Crystal record: AgLi3Se2 (R-3m)

AgLi3Se2 was built from NaCu3Te2 (R-3m) by replacing Na by Ag, then replacing Te by Se, then replacing Cu by Li.

How was it computed?
We optimised the atoms and lattice with plane-wave r2SCAN in VASP, keeping the symmetry. We then ran PBE+SOC (GPAW) on the result. For comparison we relaxed it with PBEsol (VASP).

Computing times, on virtual CPUs of a shared server
Method | k-points | One run
r2SCAN (VASP) | 7×7×7 | not given
r2SCAN (GPAW) | 7×7×7 | 3.4 min on 8 CPUs
PBEsol (VASP) | 7×7×7 | not given
PBE+SOC (GPAW) | 7×7×7 | 3.9 min on 2 CPUs
LAK (VASP) | 7×7×7 | not given
One run is the wall time to compute the 6-atom cell from scratch, at fixed geometry with those k-points, plus any analysis of its bands, orbitals and charges, which differs between methods.

A machine-learned potential finds that this structure, once disturbed, distorts and gains at least 160 meV per atom.

Where are the atoms?
data_AgLi3Se2
_symmetry_space_group_name_H-M 'R-3m'
_symmetry_Int_Tables_number 166
_cell_length_a 4.169
_cell_length_b 4.169
_cell_length_c 20.955
_cell_angle_alpha 90
_cell_angle_beta 90
_cell_angle_gamma 120
loop_
_atom_site_label
_atom_site_fract_x
_atom_site_fract_y
_atom_site_fract_z
Ag1 0 0 0.5
Li1 0 0 0
Li2 0 0 0.3781
Se1 0 0 0.2558

What does the calculation predict?
Property | Method and value
Band gap (eV) | r2SCAN gives 1.95, PBEsol gives 1.36, PBE+SOC gives 1.39
Formation energy (eV/atom) | r2SCAN gives −0.882, PBEsol gives −0.725
Volume per atom (Å³) | r2SCAN gives 17.52, PBEsol gives 16.94
Harmonic-mean electron mass (m_e) | r2SCAN gives 0.477, PBEsol gives 0.434, PBE+SOC gives 0.460
Harmonic-mean hole mass (m_e) | r2SCAN gives 0.60
Highest TO phonon at Γ (cm⁻¹) | PBEsol gives 444

In r2SCAN the gap is indirect; the valence edge is mainly Se p and Ag d; the conduction edge is mainly Ag s.

What is known of its stability?
At 0 K, PBEsol finds it unstable, with imaginary vibration at the zone centre (down to 48i cm⁻¹).